Relaxed structures: BaBi4O6Br2

In BaBi4O6Br2, one O atom in 12 (next to 2 Bi) was replaced by N or Cl. All runs used one cell of 26 atoms, in which the atoms and the lattice relaxed.

BaBi4O6Br2 (I4/mmm), relaxed in r2SCAN+D3(BJ)-ATM:
{"group": "I4/mmm", "cell": {"a": 3.966, "c": 32.683}, "sites": [["Ba", "2a", 0, 0, 0], ["Bi", "4e", 0, 0, 0.2874], ["Bi", "4e", 0, 0, 0.4154], ["Br", "4e", 0, 0, 0.1649], ["O", "4d", 0, 0.5, 0.25], ["O", "8g", 0, 0.5, 0.0563]]}

N substituting for O (next to 2 Bi) in BaBi4O6Br2 (I4/mmm), 1 in 12, relaxed in r2SCAN+D3(BJ):
26
Lattice="-3.922 3.9942 0 -3.922 -3.9942 0 1.961 1.9971 16.3707" pbc="T T T"
O -3.922 -1.997 1.762
O -5.883 0 1.912
O -1.961 0 1.912
N -3.922 1.997 1.876
Bi -2.011 -1.997 2.84
Bi -1.911 1.997 2.84
Br -3.922 0.025 5.417
Br -3.922 3.969 5.417
Bi -5.879 1.997 6.958
Bi -1.965 1.997 6.958
O -5.883 0 8.179
O -1.961 0 8.179
O -3.922 1.997 8.199
O 0 1.997 8.2
Bi -3.922 -0.003 9.407
Bi 0 0.003 9.407
Br -1.961 -1.996 10.981
Br -1.961 1.996 10.981
Bi -3.928 0 13.57
Bi -3.916 3.994 13.57
O -1.961 0 14.517
O -3.922 1.997 14.481
O 0 1.997 14.48
O -1.961 3.994 14.535
Ba -1.961 -1.979 16.306
Ba -1.961 1.979 16.306

N substituting for O (next to 2 Bi) in BaBi4O6Br2 (I4/mmm), 1 in 12, relaxed in rVV10:
26
Lattice="-4.0061 4.0693 0 -4.0061 -4.0692 0 2.003 2.0346 16.3995" pbc="T T T"
O -4.006 -2.035 1.763
O -6.009 0 1.9
O -2.003 0 1.9
N -4.006 2.035 1.873
Bi -2.054 -2.035 2.857
Bi -1.952 2.035 2.857
Br -4.006 0.022 5.372
Br -4.006 4.047 5.372
Bi -6.006 2.035 6.957
Bi -2.006 2.035 6.957
O -6.009 0 8.196
O -2.003 0 8.196
O -4.006 2.035 8.215
O 0 2.035 8.214
Bi -4.006 -0.003 9.441
Bi 0 0.003 9.441
Br -2.003 -2.034 11.057
Br -2.003 2.034 11.057
Bi -4.013 0 13.584
Bi -3.999 4.069 13.584
O -2.003 0 14.549
O -4.006 2.035 14.519
O 0 2.035 14.519
O -2.003 4.069 14.564
Ba -2.003 -2.016 16.327
Ba -2.003 2.016 16.327

N substituting for O (next to 2 Bi) in BaBi4O6Br2 (I4/mmm), 1 in 12, relaxed in r2SCAN+D3(BJ)-ATM:
26
Lattice="-3.924 3.9968 0 -3.924 -3.9968 0 1.962 1.9984 16.4816" pbc="T T T"
O -3.924 -1.998 1.761
O -5.886 0 1.914
O -1.962 0 1.914
N -3.924 1.998 1.88
Bi -2.014 -1.998 2.843
Bi -1.91 1.998 2.843
Br -3.924 0.025 5.466
Br -3.924 3.972 5.466
Bi -5.882 1.998 7.013
Bi -1.966 1.998 7.013
O -5.886 0 8.235
O -1.962 0 8.235
O -3.924 1.998 8.254
O 0 1.998 8.256
Bi -3.924 -0.004 9.463
Bi 0 0.004 9.463
Br -1.962 -1.998 11.042
Br -1.962 1.998 11.042
Bi -3.93 0 13.679
Bi -3.918 3.997 13.679
O -1.962 0 14.627
O -3.924 1.998 14.59
O 0 1.998 14.59
O -1.962 3.997 14.644
Ba -1.962 -1.981 16.416
Ba -1.962 1.981 16.416

Cl substituting for O (next to 2 Bi) in BaBi4O6Br2 (I4/mmm), 1 in 12, relaxed in r2SCAN+D3(BJ):
26
Lattice="-4.2381 3.8991 0 -4.238 -3.8991 0 2.119 1.9496 16.0157" pbc="T T T"
O -4.238 -1.95 1.673
O -6.357 0 1.838
O -2.119 0 1.838
Cl -4.238 1.95 2.101
Bi -2.483 -1.95 2.837
Bi -1.755 1.95 2.837
Br -4.238 0.02 5.276
Br -4.238 3.879 5.276
Bi -2.118 -1.949 6.905
Bi -2.12 1.949 6.905
O -4.238 1.95 8.007
O 0 1.95 8.012
O -2.119 0 8.093
O -2.119 3.899 8.093
Bi -4.238 -0.001 9.225
Bi 0 0.001 9.225
Br -6.353 1.95 10.792
Br -2.123 1.949 10.792
Bi -4.248 0 13.211
Bi -4.228 3.899 13.211
O -2.119 0 14.008
O -2.119 3.899 14.032
O -4.238 1.95 14.235
O 0 1.95 14.235
Ba -2.119 -1.92 15.782
Ba -2.119 1.92 15.782

Cl substituting for O (next to 2 Bi) in BaBi4O6Br2 (I4/mmm), 1 in 12, relaxed in rVV10:
26
Lattice="-4.3094 3.9714 0 -4.3093 -3.9714 0 2.1547 1.9857 16.1187" pbc="T T T"
O -4.309 -1.986 1.659
O -6.464 0 1.831
O -2.155 0 1.831
Cl -4.309 1.986 2.112
Bi -2.527 -1.986 2.85
Bi -1.782 1.986 2.85
Br -4.309 0.014 5.271
Br -4.309 3.957 5.271
Bi -2.155 -1.986 6.932
Bi -2.154 1.986 6.932
O -2.155 0 8.145
O -4.309 1.986 8.053
O 0 1.986 8.06
O -2.155 3.971 8.145
Bi -4.31 -0.001 9.3
Bi 0 0.001 9.3
Br -6.459 1.986 10.894
Br -2.159 1.986 10.894
Bi -4.319 0 13.304
Bi -4.3 3.971 13.304
O -2.155 0 14.115
O -2.155 3.971 14.141
O -4.309 1.986 14.346
O 0 1.986 14.345
Ba -2.155 -1.958 15.89
Ba -2.155 1.958 15.89

Cl substituting for O (next to 2 Bi) in BaBi4O6Br2 (I4/mmm), 1 in 12, relaxed in r2SCAN+D3(BJ)-ATM:
26
Lattice="-4.2419 3.9007 0 -4.2419 -3.9007 0 2.1209 1.9504 16.0828" pbc="T T T"
O -4.242 -1.95 1.672
O -6.363 0 1.839
O -2.121 0 1.839
Cl -4.242 1.95 2.11
Bi -2.488 -1.95 2.838
Bi -1.754 1.95 2.838
Br -4.242 0.018 5.304
Br -4.242 3.883 5.304
Bi -6.362 1.95 6.939
Bi -2.122 1.95 6.939
O -4.242 1.95 8.041
O 0 1.95 8.046
O -2.121 0 8.127
O -2.121 3.901 8.126
Bi -4.242 -0.001 9.258
Bi 0 0.001 9.258
Br -6.358 1.95 10.83
Br -2.126 1.95 10.83
Bi -4.251 0 13.276
Bi -4.233 3.901 13.276
O -2.121 0 14.075
O -2.121 3.901 14.095
O -4.242 1.95 14.301
O 0 1.95 14.301
Ba -2.121 -1.922 15.848
Ba -2.121 1.922 15.848
